Relaxed structures: SrBiO3

Biaxial strain was applied to SrBiO3 in the (010) plane. Positive strain is tensile. The atoms and the rest of the lattice relaxed, so that the only stress is the imposed one.

SrBiO3 (P21/c), relaxed in r2SCAN (VASP):
{"group": "P2_1/c", "cell": {"a": 5.957, "b": 6.14, "c": 10.381, "beta": 124.95}, "sites": [["Bi", "2a", 0, 0, 0], ["Bi", "2d", 0.5, 0, 0.5], ["O", "4e", 0.1299, 0.7153, 0.9413], ["O", "4e", 0.2348, 0.1933, 0.9477], ["O", "4e", 0.3424, 0.542, 0.7377], ["Sr", "4e", 0.2366, 0.5503, 0.2508]]}

SrBiO3 (P21/c), relaxed in PBEsol (VASP):
{"group": "P2_1/c", "cell": {"a": 5.933, "b": 6.124, "c": 10.342, "beta": 124.94}, "sites": [["Bi", "2a", 0, 0, 0], ["Bi", "2d", 0.5, 0, 0.5], ["O", "4e", 0.1288, 0.7144, 0.9392], ["O", "4e", 0.2336, 0.1944, 0.9454], ["O", "4e", 0.3469, 0.5443, 0.7386], ["Sr", "4e", 0.2355, 0.5514, 0.2508]]}

SrBiO3 (P21/c), relaxed in r2SCAN-L (VASP):
{"group": "P2_1/c", "cell": {"a": 5.964, "b": 6.154, "c": 10.396, "beta": 124.97}, "sites": [["Bi", "2a", 0, 0, 0], ["Bi", "2d", 0.5, 0, 0.5], ["O", "4e", 0.1284, 0.7145, 0.9399], ["O", "4e", 0.2351, 0.1933, 0.9467], ["O", "4e", 0.3451, 0.5441, 0.7382], ["Sr", "4e", 0.2365, 0.551, 0.2509]]}

SrBiO3 (P21/c), -1.5% biaxial strain in the (010) plane, relaxed in r2SCAN (VASP):
{"group": "P2_1/c", "cell": {"a": 5.868, "b": 6.218, "c": 10.225, "beta": 124.95}, "sites": [["Bi", "2a", 0, 0, 0], ["Bi", "2d", 0.5, 0, 0.5], ["O", "4e", 0.1266, 0.7156, 0.9401], ["O", "4e", 0.2399, 0.1911, 0.9487], ["O", "4e", 0.3454, 0.5452, 0.7381], ["Sr", "4e", 0.2352, 0.5552, 0.2511]]}

SrBiO3 (P21/c), -1.5% biaxial strain in the (010) plane, relaxed in PBEsol (VASP):
{"group": "P2_1/c", "cell": {"a": 5.844, "b": 6.202, "c": 10.187, "beta": 124.94}, "sites": [["Bi", "2a", 0, 0, 0], ["Bi", "2d", 0.5, 0, 0.5], ["O", "4e", 0.1254, 0.7143, 0.9383], ["O", "4e", 0.2395, 0.1919, 0.9469], ["O", "4e", 0.3497, 0.5475, 0.7389], ["Sr", "4e", 0.2343, 0.5562, 0.2512]]}

SrBiO3 (P21/c), +1.5% biaxial strain in the (010) plane, relaxed in r2SCAN (VASP):
{"group": "P2_1/c", "cell": {"a": 6.047, "b": 6.06, "c": 10.537, "beta": 124.95}, "sites": [["Bi", "2a", 0, 0, 0], ["Bi", "2d", 0.5, 0, 0.5], ["O", "4e", 0.1328, 0.7142, 0.943], ["O", "4e", 0.2299, 0.1951, 0.9464], ["O", "4e", 0.3395, 0.5386, 0.7373], ["Sr", "4e", 0.2376, 0.5455, 0.2499]]}

SrBiO3 (P21/c), +1.5% biaxial strain in the (010) plane, relaxed in PBEsol (VASP):
{"group": "P2_1/c", "cell": {"a": 6.022, "b": 6.046, "c": 10.497, "beta": 124.94}, "sites": [["Bi", "2a", 0, 0, 0], ["Bi", "2d", 0.5, 0, 0.5], ["O", "4e", 0.1318, 0.7138, 0.9405], ["O", "4e", 0.2282, 0.1966, 0.944], ["O", "4e", 0.3441, 0.5411, 0.7381], ["Sr", "4e", 0.2362, 0.5467, 0.2501]]}

SrBiO3 (P21/c), +3% biaxial strain in the (010) plane, relaxed in r2SCAN (VASP):
{"group": "P2_1/c", "cell": {"a": 6.136, "b": 5.977, "c": 10.692, "beta": 124.95}, "sites": [["Bi", "2a", 0, 0, 0], ["Bi", "2d", 0.5, 0, 0.5], ["O", "4e", 0.1354, 0.7108, 0.9468], ["O", "4e", 0.2268, 0.1953, 0.9453], ["O", "4e", 0.336, 0.5344, 0.737], ["Sr", "4e", 0.2388, 0.5406, 0.2481]]}

SrBiO3 (P21/c), +3% biaxial strain in the (010) plane, relaxed in PBEsol (VASP):
{"group": "P2_1/c", "cell": {"a": 6.111, "b": 5.965, "c": 10.652, "beta": 124.94}, "sites": [["Bi", "2a", 0, 0, 0], ["Bi", "2d", 0.5, 0, 0.5], ["O", "4e", 0.1344, 0.7115, 0.9433], ["O", "4e", 0.2238, 0.1976, 0.9425], ["O", "4e", 0.3411, 0.5374, 0.7378], ["Sr", "4e", 0.2369, 0.542, 0.2485]]}

SrBiO3 (P21/c), +3% biaxial strain in the (010) plane, relaxed in r2SCAN-L (VASP):
{"group": "P2_1/c", "cell": {"a": 6.143, "b": 5.991, "c": 10.708, "beta": 124.97}, "sites": [["Bi", "2a", 0, 0, 0], ["Bi", "2d", 0.5, 0, 0.5], ["O", "4e", 0.134, 0.7106, 0.9448], ["O", "4e", 0.226, 0.1959, 0.9438], ["O", "4e", 0.3391, 0.5366, 0.7374], ["Sr", "4e", 0.2384, 0.5415, 0.2485]]}

SrBiO3 (P21/c), +3% biaxial strain in the (010) plane, other dimensions held, relaxed in r2SCAN (VASP):
{"group": "P2_1/c", "cell": {"a": 6.136, "b": 6.14, "c": 10.692, "beta": 124.95}, "sites": [["Bi", "2a", 0, 0, 0], ["Bi", "2d", 0.5, 0, 0.5], ["O", "4e", 0.1354, 0.7178, 0.9424], ["O", "4e", 0.2271, 0.1981, 0.947], ["O", "4e", 0.3373, 0.5396, 0.7366], ["Sr", "4e", 0.2366, 0.544, 0.25]]}

SrBiO3 (P21/c), +3% biaxial strain in the (010) plane, other dimensions held, relaxed in PBEsol (VASP):
{"group": "P2_1/c", "cell": {"a": 6.111, "b": 6.124, "c": 10.652, "beta": 124.94}, "sites": [["Bi", "2a", 0, 0, 0], ["Bi", "2d", 0.5, 0, 0.5], ["O", "4e", 0.1346, 0.718, 0.9394], ["O", "4e", 0.2244, 0.2002, 0.9442], ["O", "4e", 0.3422, 0.5421, 0.7374], ["Sr", "4e", 0.2348, 0.545, 0.2502]]}
